Relaxed structures: AgVO3

In AgVO3, every V atom was replaced by P, Nb or Sb. Each began in the structure of AgVO3, and the atoms and the lattice relaxed within its symmetry.

AgVO3 (R-3), relaxed in r2SCAN (VASP):
{"group": "R-3", "cell": {"a": 5.03, "c": 16.246}, "sites": [["Ag", "6c", 0, 0, 0.1453], ["O", "18f", 0.0041, 0.6147, 0.9341], ["V", "6c", 0, 0, 0.3518]]}

AgVO3 (R-3), relaxed in LDA (SIESTA):
{"group": "R-3", "cell": {"a": 4.964, "c": 15.735}, "sites": [["Ag", "6c", 0, 0, 0.144], ["O", "18f", 0.0082, 0.3901, 0.9326], ["V", "6c", 0, 0, 0.3516]]}

AgPO3 (R-3), relaxed in PBEsol (VASP):
{"group": "R-3", "cell": {"a": 4.581, "c": 17.297}, "sites": [["Ag", "6c", 0, 0, 0.1439], ["O", "18f", 0.0017, 0.3854, 0.9447], ["P", "6c", 0, 0, 0.3343]]}

AgPO3 (R-3), relaxed in LDA (SIESTA):
{"group": "R-3", "cell": {"a": 4.561, "c": 16.942}, "sites": [["Ag", "6c", 0, 0, 0.1452], ["O", "18f", 0.0021, 0.6173, 0.9435], ["P", "6c", 0, 0, 0.3346]]}

AgNbO3 (R-3), relaxed in r2SCAN (VASP):
{"group": "R-3", "cell": {"a": 5.359, "c": 16.27}, "sites": [["Ag", "6c", 0, 0, 0.1406], ["Nb", "6c", 0, 0, 0.3496], ["O", "18f", 0.0106, 0.6148, 0.9315]]}

AgNbO3 (R-3), relaxed in LDA (SIESTA):
{"group": "R-3", "cell": {"a": 5.297, "c": 15.651}, "sites": [["Ag", "6c", 0, 0, 0.1389], ["Nb", "6c", 0, 0, 0.3498], ["O", "18f", 0.015, 0.6212, 0.9293]]}

AgSbO3 (R-3), unstable to distortion according to a learned potential, relaxed in r2SCAN (VASP):
{"group": "R-3", "cell": {"a": 5.342, "c": 16.755}, "sites": [["Ag", "6c", 0, 0, 0.1393], ["O", "18f", 0.0069, 0.3881, 0.9332], ["Sb", "6c", 0, 0, 0.3372]]}

AgSbO3 (R-3), unstable to distortion according to a learned potential, relaxed in LDA (SIESTA) (doubtful: it relaxed to a cell whose proportions differ from the given one's by over 8%):
{"group": "R-3", "cell": {"a": 5.44, "c": 15.416}, "sites": [["Ag", "6c", 0, 0, 0.1295], ["O", "18f", 0.0114, 0.394, 0.925], ["Sb", "6c", 0, 0, 0.3399]]}

AgPO3 (R-3), held on the lattice of AgVO3, relaxed in r2SCAN (VASP):
{"group": "R-3", "cell": {"a": 5.03, "c": 16.247}, "sites": [["Ag", "6c", 0, 0, 0.1374], ["O", "18f", 0.0008, 0.4018, 0.9403], ["P", "6c", 0, 0, 0.3356]]}

AgPO3 (R-3), held on the lattice of AgVO3, relaxed in PBEsol (VASP):
{"group": "R-3", "cell": {"a": 5.007, "c": 16.004}, "sites": [["Ag", "6c", 0, 0, 0.137], ["O", "18f", 0.0021, 0.4008, 0.9393], ["P", "6c", 0, 0, 0.3349]]}

AgPO3 (R-3), held on the lattice of AgVO3, relaxed in LDA (SIESTA):
{"group": "R-3", "cell": {"a": 4.964, "c": 15.734}, "sites": [["Ag", "6c", 0, 0, 0.1366], ["O", "18f", 0.0025, 0.4012, 0.9379], ["P", "6c", 0, 0, 0.3351]]}
